Relaxed structures from a DFT study of Ru on Ge's site in GeSi (F-43m)

They can include metastable forms and reference structures, such as a clean host or a free molecule. Learned potentials proposed many of the starting structures, and made any amorphous part.

A periodic cell (Ge26RuSi27, charge -3, net moment 1 μB), relaxed in HSE06:
54
Lattice="-8.3202 0 8.3202 0 8.3202 8.3202 -8.3202 8.3202 0" pbc="T T T"
Ge -5.49 8.304 2.832
Si -6.927 6.902 4.144
Si -9.692 9.719 4.148
Si -4.159 4.148 4.161
Ge -8.311 8.303 5.541
Ge -2.827 8.302 5.491
Ge -5.564 5.511 5.57
Ge -11.083 11.079 5.561
Si -6.939 4.074 6.94
Si -9.702 6.914 6.938
Si -4.14 6.904 6.931
Si -6.93 9.716 6.934
Si -9.714 12.521 6.927
Si -12.497 9.717 6.95
Ru -8.328 0.34 8.313
Ge -8.319 5.487 8.321
Ge -11.1 8.302 8.329
Ge -5.538 8.304 8.315
Ge -8.319 11.117 8.322
Ge -13.871 11.051 8.407
Ge -11.007 13.936 8.376
Si -9.459 15.455 9.48
Si -9.698 4.074 9.702
Si -12.499 6.904 9.712
Si -6.937 6.915 9.703
Si -9.708 9.716 9.709
Si -4.141 9.719 9.692
Si -12.46 12.52 9.689
Si -6.926 12.528 9.713
Si -15.206 9.556 9.773
Ge -8.375 13.933 11.017
Ge -11.01 16.628 11.015
Ge -11.072 5.511 11.073
Ge -8.325 8.304 11.102
Ge -16.555 11.057 11.101
Ge -11.1 11.108 11.1
Ge -5.558 11.083 11.079
Ge -13.845 13.869 11.116
Si -9.71 6.903 12.497
Si -12.478 9.712 12.483
Si -6.946 9.721 12.495
Si -15.268 12.521 12.503
Si -9.693 12.521 12.455
Si -12.48 15.33 12.481
Ge -11.115 13.867 13.846
Ge -13.859 11.108 13.861
Ge -8.405 11.066 13.856
Ge -16.588 13.932 13.949
Ge -13.948 16.628 13.948
Si -9.768 9.593 15.176
Si -12.504 12.521 15.271
Si -15.492 15.455 15.491
Ge -11.095 11.062 16.553
Ge -13.949 13.938 16.583

A periodic cell (Ge26RuSi27), relaxed in DD-RSH-CAM:
54
Lattice="-8.3202 0 8.3202 0 8.3202 8.3202 -8.3202 8.3202 0" pbc="T T T"
Ge -2.747 2.75 0.008
Ge -5.551 5.555 0.007
Ge -2.766 0.021 2.767
Ge -5.549 2.783 2.772
Ge -0.006 2.754 2.75
Ge -8.319 5.557 2.77
Si -6.925 6.949 4.148
Si -4.161 4.174 4.16
Si -9.703 9.718 4.167
Ge -2.771 2.783 5.547
Ge -5.547 5.558 5.544
Ge -8.318 8.314 5.544
Ge -5.548 11.093 5.549
Ge -5.552 0.021 5.553
Ge -8.319 2.749 5.574
Ge -0.006 5.559 5.552
Si -6.93 4.166 6.926
Si -9.705 6.936 6.936
Si -4.153 6.951 6.922
Si -12.471 9.718 6.934
Si -6.933 9.708 6.934
Si -9.703 12.488 6.935
Ge -5.568 2.753 8.309
Ge -8.319 5.539 8.32
Ge -2.768 5.559 8.309
Ge -11.096 8.316 8.323
Ge -5.544 8.315 8.32
Ge -8.318 11.094 8.32
Ru -8.314 16.577 8.326
Si -15.329 9.637 9.63
Si -9.711 4.168 9.712
Si -12.489 6.947 9.716
Si -6.935 6.936 9.707
Si -9.705 9.71 9.706
Si -4.167 9.719 9.705
Si -12.487 12.472 9.704
Si -6.937 12.491 9.708
Si -9.671 15.297 9.669
Ge -11.095 5.557 11.096
Ge -8.321 8.317 11.098
Ge -13.881 8.35 11.076
Ge -11.092 11.091 11.094
Ge -13.868 13.859 11.092
Si -9.716 6.949 12.49
Si -12.48 9.715 12.483
Si -6.937 9.721 12.476
Si -15.257 12.473 12.474
Si -9.701 12.47 12.489
Si -12.478 15.248 12.481
Ge -11.074 8.351 13.886
Ge -11.089 13.858 13.87
Si -9.625 9.629 15.337
Si -12.469 12.471 15.259
Si -15.289 15.297 15.291

A periodic cell (Ge26RuSi27, charge -1, net moment 1 μB), relaxed in DD-RSH-CAM:
54
Lattice="-8.3202 0 8.3202 0 8.3202 8.3202 -8.3202 8.3202 0" pbc="T T T"
Ge -2.74 0.008 2.743
Ge -2.763 5.53 2.767
Ge -5.516 8.319 2.805
Si -4.16 4.157 4.16
Si -6.926 6.927 4.154
Si -9.701 9.715 4.162
Ge -8.316 8.308 5.545
Ge -5.578 0.008 5.58
Ge -5.553 5.53 5.556
Ge -11.085 11.094 5.555
Si -6.936 4.124 6.932
Si -9.703 6.924 6.937
Si -4.153 6.929 6.928
Si -12.478 9.715 6.939
Si -6.935 9.71 6.937
Si -9.706 12.502 6.933
Ru -8.33 0.119 8.312
Ge -8.319 5.515 8.321
Ge -11.095 8.308 8.325
Ge -5.543 8.309 8.32
Ge -13.888 11.05 8.346
Ge -8.317 11.104 8.323
Ge -11.055 13.906 8.338
Si -9.581 15.371 9.601
Si -9.705 4.124 9.706
Si -12.485 6.927 9.715
Si -6.935 6.923 9.705
Si -15.257 9.567 9.711
Si -9.703 9.71 9.705
Si -4.157 9.717 9.701
Si -12.476 12.484 9.695
Si -6.931 12.507 9.711
Ge -8.32 8.31 11.097
Ge -16.611 11.053 11.078
Ge -11.092 11.095 11.095
Ge -5.554 11.093 11.086
Ge -13.859 13.858 11.101
Ge -8.341 13.901 11.065
Si -9.711 6.929 12.487
Si -12.478 9.715 12.483
Si -6.939 9.718 12.483
Si -15.264 12.486 12.487
Si -9.699 12.492 12.472
Si -12.48 15.277 12.48
Ge -11.119 8.321 13.84
Ge -13.866 11.096 13.869
Ge -8.355 11.066 13.873
Ge -16.62 13.905 13.904
Ge -11.101 13.862 13.861
Si -9.716 9.608 15.236
Si -12.486 12.49 15.263
Si -15.363 15.372 15.377
Ge -11.081 11.063 16.608
Ge -13.898 13.902 16.622

A periodic cell (Ge26RuSi27, charge -2), relaxed in DD-RSH-CAM:
54
Lattice="-8.3202 0 8.3202 0 8.3202 8.3202 -8.3202 8.3202 0" pbc="T T T"
Ge -11.035 8.319 2.718
Ge -2.747 5.489 2.753
Ge -5.453 8.28 2.869
Si -4.158 4.137 4.161
Si -6.923 6.9 4.165
Si -9.698 9.713 4.159
Ge -8.313 8.301 5.547
Ge -2.853 8.277 5.465
Ge -5.566 5.489 5.573
Ge -11.077 11.085 5.566
Si -6.946 4.066 6.942
Si -9.699 6.911 6.941
Si -4.159 6.9 6.931
Si -12.486 9.712 6.945
Si -6.936 9.713 6.94
Si -9.709 12.523 6.931
Ru -8.332 0.332 8.311
Ge -8.319 5.484 8.321
Ge -11.094 8.3 8.327
Ge -5.542 8.302 8.318
Ge -8.316 11.119 8.324
Ge -13.892 11.013 8.394
Ge -11.018 13.941 8.37
Si -9.493 15.48 9.515
Si -9.694 4.065 9.697
Si -12.477 6.9 9.717
Si -6.938 6.911 9.701
Si -9.701 9.713 9.704
Si -4.15 9.717 9.694
Si -12.469 12.499 9.682
Si -6.928 12.532 9.713
Si -15.192 9.466 9.789
Ge -8.368 13.944 11.026
Ge -8.322 8.302 11.097
Ge -16.566 11.021 11.083
Ge -11.089 11.11 11.092
Ge -5.561 11.087 11.076
Ge -13.851 13.861 11.108
Si -9.709 6.901 12.479
Si -12.471 9.734 12.488
Si -6.943 9.718 12.486
Si -15.273 12.504 12.498
Si -9.69 12.519 12.455
Si -12.482 15.305 12.479
Ge -5.604 8.319 13.924
Ge -8.401 11.046 13.86
Ge -13.867 11.109 13.873
Ge -16.591 13.94 13.94
Ge -11.11 13.866 13.851
Si -9.787 9.54 15.153
Si -12.501 12.515 15.274
Si -15.453 15.481 15.462
Ge -11.087 11.039 16.558
Ge -13.937 13.947 16.592

A periodic cell (Ge26RuSi27, charge -4), relaxed in DD-RSH-CAM:
54
Lattice="-8.3202 0 8.3202 0 8.3202 8.3202 -8.3202 8.3202 0" pbc="T T T"
Ge -5.505 8.296 2.818
Si -6.929 6.889 4.132
Si -9.687 9.71 4.146
Si -4.157 4.148 4.163
Ge -8.298 8.294 5.54
Ge -2.822 8.289 5.496
Ge -5.567 5.512 5.576
Ge -11.084 11.065 5.56
Si -6.936 4.074 6.939
Si -9.704 6.917 6.935
Si -4.126 6.889 6.934
Si -6.919 9.718 6.928
Si -9.718 12.516 6.927
Si -12.498 9.708 6.955
Ru -8.329 0.341 8.312
Ge -8.316 5.494 8.324
Ge -11.103 8.29 8.339
Ge -5.534 8.292 8.307
Ge -8.32 11.103 8.322
Ge -13.872 11.054 8.418
Ge -10.991 13.92 8.38
Si -9.44 15.447 9.461
Si -9.7 4.074 9.705
Si -12.511 6.889 9.709
Si -6.931 6.924 9.708
Si -9.719 9.716 9.716
Si -4.139 9.711 9.689
Si -12.459 12.523 9.698
Si -6.924 12.522 9.711
Si -15.218 9.565 9.761
Ge -8.377 13.917 11.003
Ge -10.998 16.612 11.004
Ge -11.067 5.513 11.071
Ge -8.334 8.295 11.104
Ge -16.543 11.059 11.099
Ge -11.105 11.092 11.103
Ge -5.556 11.073 11.083
Ge -13.847 13.857 11.113
Si -9.709 6.89 12.511
Si -12.482 9.697 12.48
Si -6.949 9.711 12.498
Si -15.256 12.523 12.5
Si -9.703 12.516 12.457
Si -12.48 15.322 12.481
Ge -11.113 13.853 13.848
Ge -13.857 11.092 13.857
Ge -8.414 11.064 13.864
Ge -16.586 13.913 13.962
Ge -13.959 16.611 13.961
Si -9.76 9.589 15.181
Si -12.504 12.516 15.264
Si -15.514 15.447 15.507
Ge -11.086 11.059 16.544
Ge -13.965 13.924 16.578

A periodic cell (Ge26RuSi27, charge -3, net moment 1 μB), relaxed in DD-RSH-CAM:
54
Lattice="-8.3202 0 8.3202 0 8.3202 8.3202 -8.3202 8.3202 0" pbc="T T T"
Ge -5.487 8.3 2.835
Si -6.929 6.9 4.143
Si -9.691 9.719 4.149
Si -4.159 4.15 4.161
Ge -8.308 8.302 5.542
Ge -2.829 8.296 5.489
Ge -5.566 5.51 5.572
Ge -11.083 11.08 5.562
Si -6.94 4.072 6.94
Si -9.702 6.915 6.938
Si -4.14 6.901 6.934
Si -6.929 9.719 6.933
Si -9.714 12.524 6.928
Si -12.497 9.716 6.951
Ru -8.328 0.348 8.314
Ge -8.319 5.487 8.321
Ge -11.1 8.301 8.331
Ge -5.538 8.303 8.313
Ge -8.319 11.118 8.322
Ge -13.875 11.047 8.41
Ge -11.001 13.939 8.379
Si -9.457 15.468 9.477
Si -9.698 4.072 9.702
Si -12.5 6.901 9.71
Si -6.937 6.916 9.703
Si -9.709 9.718 9.709
Si -4.141 9.719 9.691
Si -12.46 12.521 9.688
Si -6.926 12.531 9.713
Si -15.206 9.545 9.773
Ge -8.379 13.938 11.011
Ge -11.01 16.628 11.015
Ge -11.07 5.51 11.071
Ge -8.327 8.304 11.101
Ge -16.551 11.053 11.097
Ge -11.1 11.109 11.1
Ge -5.558 11.085 11.079
Ge -13.846 13.867 11.114
Si -9.708 6.9 12.497
Si -12.477 9.714 12.484
Si -6.947 9.721 12.494
Si -15.268 12.522 12.503
Si -9.693 12.523 12.454
Si -12.48 15.328 12.481
Ge -11.114 13.865 13.847
Ge -13.859 11.109 13.862
Ge -8.409 11.062 13.86
Ge -13.948 16.628 13.948
Ge -16.585 13.935 13.954
Si -9.767 9.581 15.176
Si -12.504 12.523 15.272
Si -15.495 15.468 15.493
Ge -11.091 11.057 16.549
Ge -13.955 13.942 16.58

A periodic cell (Ge26RuSi27), relaxed in HSE06:
54
Lattice="-8.3202 0 8.3202 0 8.3202 8.3202 -8.3202 8.3202 0" pbc="T T T"
Ge -2.754 2.754 0.011
Ge -5.55 5.55 0.011
Ge -2.771 0.021 2.769
Ge -0.01 2.756 2.756
Ge -8.315 5.55 2.771
Ge -2.78 5.554 2.779
Si -4.16 4.164 4.16
Si -6.931 6.946 4.154
Si -9.707 9.716 4.167
Ge -5.544 5.553 5.539
Ge -8.322 8.315 5.546
Ge -5.549 11.091 5.548
Ge -5.552 0.021 5.551
Ge -8.316 2.754 5.568
Ge -0.009 5.552 5.55
Ge -11.09 11.099 5.55
Si -6.929 4.169 6.925
Si -9.705 6.931 6.934
Si -4.158 6.946 6.926
Si -12.472 9.714 6.934
Si -6.933 9.705 6.934
Si -9.703 12.483 6.937
Ge -5.564 2.756 8.306
Ge -8.322 5.535 8.321
Ge -2.772 5.552 8.307
Ge -11.093 8.314 8.319
Ge -5.546 8.314 8.323
Ge -8.321 11.085 8.32
Ru -8.316 16.582 8.325
Si -15.317 9.645 9.643
Si -9.715 4.168 9.715
Si -12.485 6.947 9.712
Si -6.936 6.931 9.706
Si -9.707 9.705 9.709
Si -4.169 9.718 9.707
Si -12.489 12.473 9.708
Si -6.94 12.483 9.704
Si -9.677 15.288 9.675
Ge -13.878 8.339 11.083
Ge -8.319 8.314 11.096
Ge -11.092 11.091 11.094
Ge -5.553 11.1 11.091
Ge -13.868 13.86 11.093
Si -9.714 6.946 12.486
Si -12.481 9.715 12.482
Si -6.937 9.718 12.475
Si -15.254 12.474 12.473
Si -9.706 12.473 12.489
Si -12.48 15.246 12.482
Ge -11.082 8.34 13.881
Ge -11.093 13.857 13.869
Si -9.64 9.639 15.322
Si -12.472 12.471 15.256
Si -15.284 15.287 15.286

A periodic cell (Ge26RuSi27), relaxed in r2SCAN:
54
Lattice="-8.3202 0 8.3202 0 8.3202 8.3202 -8.3202 8.3202 0" pbc="T T T"
Ge -2.756 2.755 0.012
Ge -5.549 5.549 0.006
Ge -2.771 0.021 2.771
Ge -5.552 2.78 2.772
Ge -0.01 2.76 2.756
Ge -8.319 5.548 2.772
Ge -2.781 5.555 2.78
Si -4.161 4.164 4.161
Si -6.931 6.944 4.151
Si -9.704 9.715 4.167
Ge -5.549 0.02 5.55
Ge -2.771 2.779 5.548
Ge -11.092 5.543 5.549
Ge -5.545 5.555 5.539
Ge -8.321 8.313 5.546
Ge -8.315 2.756 5.566
Ge -0.007 5.552 5.55
Ge -5.55 11.091 5.551
Si -6.93 4.168 6.925
Si -9.704 6.932 6.937
Si -4.157 6.943 6.928
Si -12.472 9.713 6.935
Si -6.935 9.704 6.935
Si -9.702 12.481 6.936
Ge -5.564 2.759 8.306
Ge -8.321 5.537 8.321
Ge -2.77 5.55 8.31
Ge -11.095 8.313 8.321
Ge -5.546 8.314 8.32
Ge -8.32 11.087 8.321
Ru -8.317 16.587 8.324
Si -15.313 9.648 9.647
Si -9.715 4.169 9.714
Si -12.487 6.943 9.712
Si -6.936 6.933 9.705
Si -9.706 9.703 9.706
Si -4.17 9.714 9.707
Si -12.49 12.471 9.709
Si -6.938 12.484 9.704
Si -9.679 15.286 9.678
Ge -5.551 5.542 11.092
Ge -13.875 8.34 11.085
Ge -8.32 8.313 11.097
Ge -11.09 11.091 11.091
Si -9.714 6.945 12.488
Si -12.48 9.719 12.482
Si -6.936 9.715 12.475
Si -15.253 12.472 12.474
Si -9.709 12.471 12.491
Si -12.481 15.246 12.48
Ge -11.086 8.339 13.879
Si -9.645 9.642 15.317
Si -12.469 12.47 15.254
Si -15.282 15.287 15.283

A periodic cell (Ge26RuSi27, charge -1, atomic moments summing to 0.5 μB), relaxed in r2SCAN:
54
Lattice="-8.3202 0 8.3202 0 8.3202 8.3202 -8.3202 8.3202 0" pbc="T T T"
Ge -11.068 8.319 2.75
Ge -2.762 5.524 2.764
Ge -5.516 8.315 2.805
Ge -8.301 11.055 2.769
Si -4.158 4.157 4.162
Si -6.927 6.926 4.162
Si -9.711 9.709 4.165
Ge -8.319 8.312 5.546
Ge -2.801 8.317 5.519
Ge -5.549 11.093 5.547
Ge -5.557 5.523 5.558
Ge -13.893 8.319 5.575
Ge -11.086 11.098 5.555
Si -6.941 4.122 6.939
Si -9.704 6.927 6.937
Si -4.16 6.926 6.928
Si -12.477 9.709 6.931
Si -6.936 9.708 6.938
Si -9.706 12.501 6.935
Ru -8.333 0.111 8.309
Ge -8.321 5.521 8.322
Ge -11.095 8.312 8.322
Ge -5.544 8.312 8.32
Ge -13.878 11.051 8.339
Ge -8.319 11.103 8.322
Ge -2.777 11.064 8.299
Ge -11.065 13.9 8.334
Si -9.595 15.352 9.614
Si -9.702 4.121 9.703
Si -12.479 6.926 9.714
Si -6.934 6.925 9.705
Si -15.253 9.58 9.717
Si -9.704 9.708 9.705
Si -4.164 9.709 9.712
Si -12.481 12.482 9.7
Si -6.933 12.505 9.71
Ge -8.32 8.311 11.095
Ge -11.094 11.093 11.091
Ge -5.554 11.1 11.089
Ge -13.863 13.861 11.098
Ge -8.338 13.894 11.076
Si -9.712 6.927 12.481
Si -12.478 9.714 12.483
Si -6.929 9.708 12.477
Si -15.26 12.484 12.483
Si -9.707 12.487 12.477
Si -12.482 15.265 12.481
Ge -8.342 11.067 13.86
Ge -16.626 13.898 13.895
Ge -11.1 13.863 13.865
Si -9.724 9.627 15.228
Si -12.485 12.485 15.256
Si -15.352 15.351 15.365
Ge -13.889 13.895 16.627
